Relaxed structures: SrLa2SnO6

In SrLa2SnO6, one Sn atom in 4 was replaced by Al, Nb or In. All runs used one cell of 40 atoms, in which the atoms and the lattice relaxed.

SrLa2SnO6 (P21/c), relaxed in r2SCAN:
{"group": "P2_1/c", "cell": {"a": 9.192, "b": 5.665, "c": 6.019, "beta": 91.06}, "sites": [["La", "4e", 0.2326, 0.0376, 0.9469], ["O", "4e", 0.0542, 0.2083, 0.2113], ["O", "4e", 0.208, 0.6169, 0.0423], ["O", "4e", 0.3821, 0.1999, 0.2034], ["Sn", "2c", 0, 0, 0.5], ["Sr", "2d", 0.5, 0, 0.5]]}

SrLa2SnO6 (P21/c), relaxed in CAM-B3LYP:
{"group": "P2_1/c", "cell": {"a": 9.336, "b": 5.642, "c": 6.015, "beta": 91.31}, "sites": [["La", "4e", 0.2316, 0.0398, 0.9475], ["O", "4e", 0.056, 0.2095, 0.2129], ["O", "4e", 0.2031, 0.6195, 0.045], ["O", "4e", 0.3809, 0.2035, 0.2065], ["Sn", "2c", 0, 0, 0.5], ["Sr", "2d", 0.5, 0, 0.5]]}

Al substituting for Sn in SrLa2SnO6 (P21/c), 1 in 4, spin-polarized, relaxed in r2SCAN:
40
Lattice="0.0614 5.6139 5.967 0.0628 -5.6175 5.9703 9.1694 -0.0012 0.0838" pbc="T T T"
La 2.042 -0.175 0.412
O 5.681 1.103 1.26
O 8.739 1.153 1.347
O 0.434 -1.601 1.75
O 1.803 0.555 2.789
Al 0.031 -0.001 2.984
Sr 4.616 -0.001 3.026
La 2.1 -2.535 3.311
O 7.428 -0.558 3.264
La 2.077 2.891 3.295
O 5.724 -3.895 4.225
O 8.746 -3.973 4.315
O 5.744 1.639 4.284
O 8.797 1.598 4.303
O 0.493 -1.156 4.706
O 3.551 -1.106 4.793
La 7.19 0.172 5.641
O 2 2.182 5.736
O 1.994 -3.441 5.768
Sn 0.062 -2.81 5.969
Sr 4.647 -2.81 6.011
Sn 0.062 2.806 5.968
Sr 4.646 2.805 6.01
O 7.301 -2.179 6.255
La 2.153 -0.193 6.279
O 7.293 3.428 6.283
O 5.73 1.128 7.248
O 8.769 1.164 7.303
O 0.548 -1.648 7.708
O 3.549 3.971 7.736
O 3.57 -1.725 7.798
La 7.195 -3.085 8.712
O 2.006 0.666 8.711
La 7.216 2.72 8.724
Sn 0.093 -0.003 8.953
Sr 4.678 -0.003 8.995
O 7.35 -0.673 9.279
O 0.587 -1.171 10.687
O 3.626 -1.134 10.741
La 7.203 0.186 11.711

Al substituting for Sn in SrLa2SnO6 (P21/c), 1 in 4, spin-polarized, relaxed in PBEsol:
40
Lattice="0.0752 5.5838 5.9305 0.0734 -5.6006 5.9462 9.1072 0.0013 0.1027" pbc="T T T"
La 2.04 -0.182 0.401
O 5.655 1.135 1.294
O 8.672 1.136 1.362
O 0.445 -1.59 1.752
O 3.466 -1.615 1.753
O 1.824 0.57 2.766
Al 0.037 -0.004 2.969
Sr 4.591 -0.004 3.021
La 2.083 -2.528 3.299
O 7.357 -0.577 3.275
La 2.093 2.899 3.289
O 5.721 -3.931 4.262
O 8.675 -3.948 4.309
O 5.715 1.608 4.288
O 8.736 1.583 4.289
O 0.51 -1.143 4.679
O 3.526 -1.142 4.747
La 7.142 0.175 5.64
O 2.004 -3.451 5.718
O 2.012 2.147 5.705
Sn 0.074 -2.804 5.942
Sn 0.075 2.788 5.934
Sr 4.627 -2.804 5.994
Sr 4.628 2.788 5.986
O 7.251 -2.157 6.269
La 2.151 -0.207 6.254
O 7.245 3.43 6.266
O 5.739 1.154 7.249
O 8.708 1.147 7.28
O 0.58 -1.659 7.678
O 3.534 -1.677 7.725
La 7.172 -3.08 8.688
O 2.021 0.68 8.65
La 7.164 2.677 8.683
Sn 0.111 -0.013 8.907
Sr 4.665 -0.012 8.959
O 7.309 -0.703 9.268
O 0.622 -1.171 10.637
O 3.591 -1.178 10.669
La 7.179 0.183 11.664

Nb substituting for Sn in SrLa2SnO6 (P21/c), 1 in 4, spin-polarized, relaxed in r2SCAN:
40
Lattice="0.0766 5.6591 6.0502 0.0463 -5.6423 6.0348 9.1721 0.0253 0.0844" pbc="T T T"
La 2.116 -0.211 0.325
O 5.703 1.139 1.293
O 1.874 0.649 2.806
Nb 0.031 0.004 3.021
Sr 4.617 0.017 3.063
O 7.36 -0.615 3.321
La 2.12 -2.577 3.357
La 2.182 3.063 3.377
O 5.698 -3.929 4.293
O 5.74 1.69 4.317
O 8.716 -3.954 4.357
O 8.742 1.677 4.408
O 0.516 -1.154 4.805
O 3.531 -1.105 4.834
O 1.966 -3.476 5.805
La 7.118 0.245 5.802
O 1.988 2.174 5.801
Sn 0.054 -2.817 6.039
Sn 0.069 2.834 6.046
Sr 4.64 -2.804 6.081
Sr 4.655 2.846 6.089
O 7.314 -2.133 6.357
La 2.18 -0.196 6.387
O 7.322 3.519 6.376
O 5.76 1.167 7.343
O 8.764 -4.455 7.357
O 8.758 1.207 7.407
O 0.564 -1.655 7.805
O 0.569 4.016 7.769
O 3.582 -1.679 7.868
O 3.57 4.003 7.861
La 7.16 -3.032 8.805
O 2 0.681 8.824
La 7.128 2.63 8.8
Sn 0.092 0.013 9.064
Sr 4.678 0.025 9.106
O 7.357 -0.631 9.388
O 0.598 -1.157 10.805
O 3.597 -1.116 10.869
La 7.177 0.247 11.825

Nb substituting for Sn in SrLa2SnO6 (P21/c), 1 in 4, spin-polarized, relaxed in PBEsol:
40
Lattice="0.0831 5.6445 6.0164 0.0607 -5.6274 6.0007 9.143 0.019 0.1001" pbc="T T T"
La 2.122 -0.221 0.324
O 5.696 1.17 1.322
O 8.664 1.155 1.409
O 0.498 -1.594 1.796
O 3.467 -1.611 1.771
O 1.871 0.663 2.774
Nb 0.036 0.004 3.004
Sr 4.607 0.014 3.054
La 2.148 -2.583 3.345
O 7.344 -0.635 3.334
La 2.175 3.056 3.361
O 5.706 -3.948 4.303
O 5.748 1.639 4.338
O 8.717 1.622 4.313
O 8.675 -3.938 4.369
O 0.551 -1.128 4.699
O 3.519 -1.142 4.787
O 2.023 2.13 5.742
O 1.983 -3.495 5.752
La 7.093 0.249 5.784
Sn 0.066 -2.809 6.005
Sn 0.077 2.827 6.012
Sr 4.638 -2.8 6.055
Sr 4.649 2.836 6.063
O 7.293 -2.105 6.358
La 2.193 -0.205 6.359
O 7.275 3.542 6.383
O 5.774 1.193 7.339
O 8.727 1.192 7.37
O 0.601 -1.662 7.741
O 3.57 -1.652 7.806
O 2.048 0.719 8.738
La 7.127 -3.017 8.764
La 7.123 2.616 8.764
Sn 0.108 0.013 9.013
Sr 4.679 0.022 9.063
O 7.311 -0.674 9.388
O 0.631 -1.148 10.756
O 3.585 -1.148 10.787
La 7.166 0.249 11.767

Nb substituting for Sn in SrLa2SnO6 (P21/c), 1 in 4, spin-polarized, relaxed in HSE06:
40
Lattice="0.0894 5.6253 6.0221 0.0631 -5.6074 6.0056 9.2772 0.0217 0.1055" pbc="T T T"
La 2.13 -0.227 0.323
O 5.787 1.154 1.319
O 3.525 -1.626 1.793
O 1.865 0.66 2.783
Nb 0.038 0.004 3.007
Sr 4.677 0.015 3.06
La 2.144 -2.549 3.341
O 7.489 -0.63 3.336
La 2.2 3.058 3.36
O 5.794 -3.933 4.307
O 5.829 1.657 4.327
O 8.808 -3.941 4.364
O 8.828 1.661 4.417
O 0.557 -1.155 4.774
O 3.567 -1.124 4.8
O 1.97 -3.474 5.767
La 7.224 0.258 5.796
O 1.988 2.144 5.763
Sn 0.07 -2.799 6.01
Sn 0.083 2.817 6.018
Sr 4.708 -2.788 6.062
Sr 4.721 2.828 6.071
O 7.447 -2.103 6.358
La 2.209 -0.211 6.354
O 7.455 3.512 6.378
O 5.859 1.182 7.341
O 8.86 -4.421 7.351
O 8.856 1.203 7.4
O 0.615 3.995 7.724
O 0.608 -1.636 7.761
O 3.622 -1.644 7.818
La 7.273 -3.028 8.784
O 2.009 0.694 8.772
La 7.243 2.598 8.782
Sn 0.114 0.013 9.021
Sr 4.753 0.024 9.074
O 7.497 -0.646 9.375
O 0.65 -1.155 10.747
O 3.647 -1.134 10.807
La 7.297 0.26 11.793

Nb substituting for Sn in SrLa2SnO6 (P21/c), 1 in 4, spin-polarized, relaxed in CAM-B3LYP:
40
Lattice="0.0827 5.6518 6.0403 0.0637 -5.6346 6.0243 9.2996 0.0158 0.1007" pbc="T T T"
La 2.145 -0.227 0.324
O 5.787 1.154 1.318
O 1.865 0.661 2.787
Nb 0.037 0.004 3.016
Sr 4.686 0.012 3.067
O 7.508 -0.636 3.346
La 2.161 -2.576 3.351
La 2.206 3.066 3.368
O 5.799 -3.952 4.316
O 5.826 1.668 4.333
O 8.832 -3.972 4.375
O 8.842 1.666 4.429
O 0.561 -1.175 4.784
O 3.585 -1.13 4.815
O 1.966 -3.493 5.783
La 7.228 0.251 5.809
O 1.978 2.154 5.776
Sn 0.068 -2.813 6.028
Sn 0.078 2.83 6.036
Sr 4.718 -2.805 6.079
Sr 4.728 2.838 6.087
O 7.47 -2.117 6.374
La 2.218 -0.211 6.372
O 7.478 3.522 6.397
O 8.875 -4.435 7.373
O 5.856 1.18 7.356
O 8.873 1.205 7.419
O 0.614 4.01 7.745
O 3.637 -1.658 7.841
O 0.605 -1.638 7.782
O 3.629 4.008 7.84
La 7.275 -3.034 8.806
O 2.002 0.691 8.797
La 7.25 2.61 8.805
Sn 0.11 0.013 9.048
Sr 4.76 0.021 9.099
O 7.517 -0.65 9.4
O 0.646 -1.164 10.778
O 3.663 -1.138 10.841
La 7.301 0.252 11.825

In substituting for Sn in SrLa2SnO6 (P21/c), 1 in 4, spin-polarized, relaxed in r2SCAN:
40
Lattice="0.0628 5.6878 6.0175 0.066 -5.7095 6.038 9.1149 -0.0028 0.0896" pbc="T T T"
La 2.091 -0.18 0.37
O 5.654 1.163 1.298
O 2.041 0.712 2.711
In 0.032 -0.005 3.014
Sr 4.59 -0.007 3.059
La 2.14 3.007 3.335
La 2.122 -2.652 3.369
O 7.138 -0.726 3.407
O 5.67 -4.021 4.318
O 5.647 1.703 4.296
O 8.677 -4.036 4.354
O 8.646 1.712 4.41
O 0.547 -1.227 4.834
O 3.525 -1.177 4.819
La 7.089 0.166 5.748
O 1.985 -3.546 5.783
O 1.99 2.162 5.753
Sn 0.065 -2.86 6.033
Sn 0.064 2.838 6.023
Sr 4.623 -2.862 6.078
Sr 4.621 2.837 6.067
O 7.26 -2.177 6.372
La 2.177 -0.208 6.362
O 7.252 3.513 6.382
O 8.698 -4.497 7.322
O 5.666 1.125 7.301
O 8.71 1.153 7.378
O 0.596 3.962 7.725
O 0.568 -1.687 7.801
O 3.576 -1.702 7.837
O 3.595 3.971 7.839
La 7.124 -3.071 8.786
O 2.01 0.656 8.802
La 7.102 2.667 8.8
Sn 0.097 -0.016 9.042
Sr 4.654 -0.018 9.086
O 7.298 -0.691 9.371
O 0.598 -1.188 10.795
O 3.643 -1.16 10.872
La 7.131 0.173 11.811

In substituting for Sn in SrLa2SnO6 (P21/c), 1 in 4, spin-polarized, relaxed in PBEsol:
40
Lattice="0.0798 5.6656 5.9857 0.0813 -5.6855 6.0043 9.0656 -0.0015 0.114" pbc="T T T"
La 2.089 -0.192 0.37
O 5.632 1.187 1.329
O 2.051 0.727 2.689
In 0.04 -0.005 2.997
Sr 4.573 -0.006 3.055
La 2.119 -2.635 3.349
La 2.144 3.009 3.325
O 7.095 -0.738 3.42
O 5.668 -4.037 4.338
O 8.624 -4.011 4.35
O 5.649 1.665 4.313
O 8.596 1.71 4.404
O 0.574 -1.213 4.806
O 3.514 -1.198 4.78
O 2.003 -3.548 5.735
La 7.057 0.181 5.739
O 2.006 2.13 5.712
Sn 0.081 -2.848 6
Sn 0.08 2.828 5.99
Sr 4.613 2.827 6.047
Sr 4.614 -2.848 6.057
La 2.178 -0.212 6.334
O 7.225 -2.149 6.378
O 7.22 3.524 6.383
O 8.654 -4.484 7.308
O 5.686 1.159 7.308
O 8.666 1.144 7.357
O 0.629 3.944 7.691
O 0.603 -1.686 7.763
O 3.559 -1.66 7.776
O 3.577 3.989 7.781
O 2.034 0.677 8.735
La 7.109 -3.062 8.764
La 7.082 2.645 8.769
Sn 0.121 -0.015 8.992
Sr 4.654 -0.016 9.049
O 7.273 -0.709 9.364
O 0.641 -1.175 10.742
O 3.621 -1.19 10.791
La 7.129 0.181 11.765
